Relaxed structures: SrRuTeO6

A uniaxial stress strained SrRuTeO6 along [0001]. Positive strain is tensile. Indices refer to the conventional cell of the ordered crystal (P312). The atoms and the rest of the lattice relaxed, so that the only stress is the imposed one.

SrRuTeO6 (P312), spin-polarized, relaxed in BEEF-vdW (VASP):
{"group": "P312", "cell": {"a": 5.318, "c": 5.43}, "sites": [["O", "6l", 0.3806, 0.0037, 0.7039], ["Ru", "1d", "1/3", "2/3", 0.5], ["Sr", "1a", 0, 0, 0], ["Te", "1f", "2/3", "1/3", 0.5]]}

SrRuTeO6 (P312), -0.8% uniaxial strain along [0001], spin-polarized, relaxed in HSE06 (our DFT code):
{"group": "P312", "cell": {"a": 5.225, "c": 5.338}, "sites": [["O", "6l", 0.3844, 0.0081, 0.7021], ["Ru", "1d", "1/3", "2/3", 0.5], ["Sr", "1a", 0, 0, 0], ["Te", "1f", "2/3", "1/3", 0.5]]}

SrRuTeO6 (P312), -0.8% uniaxial strain along [0001], spin-polarized, relaxed in PBEsol (our DFT code):
{"group": "P312", "cell": {"a": 5.246, "c": 5.289}, "sites": [["O", "6l", 0.0007, 0.3735, 0.7043], ["Ru", "1d", "1/3", "2/3", 0.5], ["Sr", "1a", 0, 0, 0], ["Te", "1f", "2/3", "1/3", 0.5]]}

SrRuTeO6 (P312), -0.8% uniaxial strain along [0001], spin-polarized, relaxed in r2SCAN (our DFT code):
{"group": "P312", "cell": {"a": 5.248, "c": 5.318}, "sites": [["O", "6l", 0.3834, 0.0069, 0.7049], ["Ru", "1d", "1/3", "2/3", 0.5], ["Sr", "1a", 0, 0, 0], ["Te", "1f", "2/3", "1/3", 0.5]]}

SrRuTeO6 (P312), -0.8% uniaxial strain along [0001], spin-polarized, relaxed in BEEF-vdW (VASP):
{"group": "P312", "cell": {"a": 5.325, "c": 5.386}, "sites": [["O", "6l", 0.3809, 0.0037, 0.7051], ["Ru", "1d", "1/3", "2/3", 0.5], ["Sr", "1a", 0, 0, 0], ["Te", "1f", "2/3", "1/3", 0.5]]}

SrRuTeO6 (P312), -1.6% uniaxial strain along [0001], spin-polarized, relaxed in HSE06 (our DFT code):
{"group": "P312", "cell": {"a": 5.231, "c": 5.295}, "sites": [["O", "6l", 0.3847, 0.0081, 0.7033], ["Ru", "1d", "1/3", "2/3", 0.5], ["Sr", "1a", 0, 0, 0], ["Te", "1f", "2/3", "1/3", 0.5]]}

SrRuTeO6 (P312), -1.6% uniaxial strain along [0001], spin-polarized, relaxed in PBEsol (our DFT code):
{"group": "P312", "cell": {"a": 5.254, "c": 5.247}, "sites": [["O", "6l", 0.0007, 0.374, 0.7055], ["Ru", "1d", "1/3", "2/3", 0.5], ["Sr", "1a", 0, 0, 0], ["Te", "1f", "2/3", "1/3", 0.5]]}

SrRuTeO6 (P312), -1.6% uniaxial strain along [0001], spin-polarized, relaxed in r2SCAN (our DFT code):
{"group": "P312", "cell": {"a": 5.255, "c": 5.275}, "sites": [["O", "6l", 0.3838, 0.007, 0.7061], ["Ru", "1d", "1/3", "2/3", 0.5], ["Sr", "1a", 0, 0, 0], ["Te", "1f", "2/3", "1/3", 0.5]]}

SrRuTeO6 (P312), -1.6% uniaxial strain along [0001], spin-polarized, relaxed in BEEF-vdW (VASP):
{"group": "P312", "cell": {"a": 5.332, "c": 5.342}, "sites": [["O", "6l", 0.3813, 0.0037, 0.7063], ["Ru", "1d", "1/3", "2/3", 0.5], ["Sr", "1a", 0, 0, 0], ["Te", "1f", "2/3", "1/3", 0.5]]}

SrRuTeO6 (P312), -2.4% uniaxial strain along [0001], spin-polarized, relaxed in HSE06 (our DFT code):
{"group": "P312", "cell": {"a": 5.238, "c": 5.252}, "sites": [["O", "6l", 0.3851, 0.0082, 0.7046], ["Ru", "1d", "1/3", "2/3", 0.5], ["Sr", "1a", 0, 0, 0], ["Te", "1f", "2/3", "1/3", 0.5]]}

SrRuTeO6 (P312), -2.4% uniaxial strain along [0001], spin-polarized, relaxed in PBEsol (our DFT code):
{"group": "P312", "cell": {"a": 5.261, "c": 5.204}, "sites": [["O", "6l", 0.0008, 0.3744, 0.7068], ["Ru", "1d", "1/3", "2/3", 0.5], ["Sr", "1a", 0, 0, 0], ["Te", "1f", "2/3", "1/3", 0.5]]}

SrRuTeO6 (P312), -2.4% uniaxial strain along [0001], spin-polarized, relaxed in r2SCAN (our DFT code):
{"group": "P312", "cell": {"a": 5.262, "c": 5.232}, "sites": [["O", "6l", 0.3842, 0.007, 0.7074], ["Ru", "1d", "1/3", "2/3", 0.5], ["Sr", "1a", 0, 0, 0], ["Te", "1f", "2/3", "1/3", 0.5]]}

SrRuTeO6 (P312), -2.4% uniaxial strain along [0001], spin-polarized, relaxed in BEEF-vdW (VASP):
{"group": "P312", "cell": {"a": 5.339, "c": 5.299}, "sites": [["O", "6l", 0.3816, 0.0037, 0.7076], ["Ru", "1d", "1/3", "2/3", 0.5], ["Sr", "1a", 0, 0, 0], ["Te", "1f", "2/3", "1/3", 0.5]]}

SrRuTeO6 (P312), -2.4% uniaxial strain along [0001], other dimensions held, spin-polarized, relaxed in HSE06 (our DFT code):
{"group": "P312", "cell": {"a": 5.219, "c": 5.252}, "sites": [["O", "6l", 0.3847, 0.0081, 0.705], ["Ru", "1d", "1/3", "2/3", 0.5], ["Sr", "1a", 0, 0, 0], ["Te", "1f", "2/3", "1/3", 0.5]]}

SrRuTeO6 (P312), -2.4% uniaxial strain along [0001], other dimensions held, spin-polarized, relaxed in PBEsol (our DFT code):
{"group": "P312", "cell": {"a": 5.239, "c": 5.204}, "sites": [["O", "6l", 0.0005, 0.3739, 0.7072], ["Ru", "1d", "1/3", "2/3", 0.5], ["Sr", "1a", 0, 0, 0], ["Te", "1f", "2/3", "1/3", 0.5]]}

SrRuTeO6 (P312), -2.4% uniaxial strain along [0001], other dimensions held, spin-polarized, relaxed in r2SCAN (our DFT code):
{"group": "P312", "cell": {"a": 5.241, "c": 5.232}, "sites": [["O", "6l", 0.3838, 0.0069, 0.7078], ["Ru", "1d", "1/3", "2/3", 0.5], ["Sr", "1a", 0, 0, 0], ["Te", "1f", "2/3", "1/3", 0.5]]}

SrRuTeO6 (P312), -2.4% uniaxial strain along [0001], other dimensions held, spin-polarized, relaxed in BEEF-vdW (VASP):
{"group": "P312", "cell": {"a": 5.319, "c": 5.299}, "sites": [["O", "6l", 0.3813, 0.0038, 0.7079], ["Ru", "1d", "1/3", "2/3", 0.5], ["Sr", "1a", 0, 0, 0], ["Te", "1f", "2/3", "1/3", 0.5]]}
